Relaxed structures: TaNbSb2

The Nb and Ta atoms of TaNbSb2 were arranged in different patterns on the sites that they share. All patterns used one cell of 16 atoms with 8 of these sites, and the atoms and the lattice relaxed.

TaNbSb2 (P1), Imm2 order, relaxed in PBEsol (VASP):
16
Lattice="1.8463 1.85 6.0609 -0.0012 7.3979 0.001 -7.3821 -3.6978 -0.0016" pbc="T T T"
Nb -5.537 -1.848 0.018
Nb -5.538 1.851 0.018
Nb -1.846 1.85 0.019
Nb -1.847 5.549 0.019
Sb -3.692 0.001 0.979
Sb -3.692 3.7 0.98
Sb -0.001 3.699 0.98
Sb -0.002 7.398 0.981
Ta 0.001 1.849 3.05
Ta -3.691 1.85 3.049
Ta -3.691 5.549 3.049
Ta 0 5.548 3.05
Sb -5.536 0.001 4.015
Sb -1.845 0 4.015
Sb -5.537 3.7 4.015
Sb -1.845 3.699 4.016

TaNbSb2 (P1), P1 order with 56% unlike pairs, relaxed in PBEsol (VASP):
16
Lattice="1.8529 1.8449 6.0568 -0.0011 7.3768 0.0012 -7.4075 -3.6873 -0.002" pbc="T T T"
Ta -5.56 -1.847 0.021
Nb -1.858 1.84 0.014
Nb -5.554 1.85 0.012
Ta -1.848 5.539 0.021
Sb -3.708 0.001 0.981
Sb -3.701 3.689 0.98
Sb -0.001 3.688 0.98
Sb -0.002 7.378 0.985
Nb -3.698 1.847 3.047
Nb -0.007 5.53 3.047
Ta 0.009 1.847 3.056
Ta -3.709 5.531 3.053
Sb -5.554 0.01 4.01
Sb -1.851 0.001 4.013
Sb -5.556 3.681 4.009
Sb -1.852 3.688 4.007
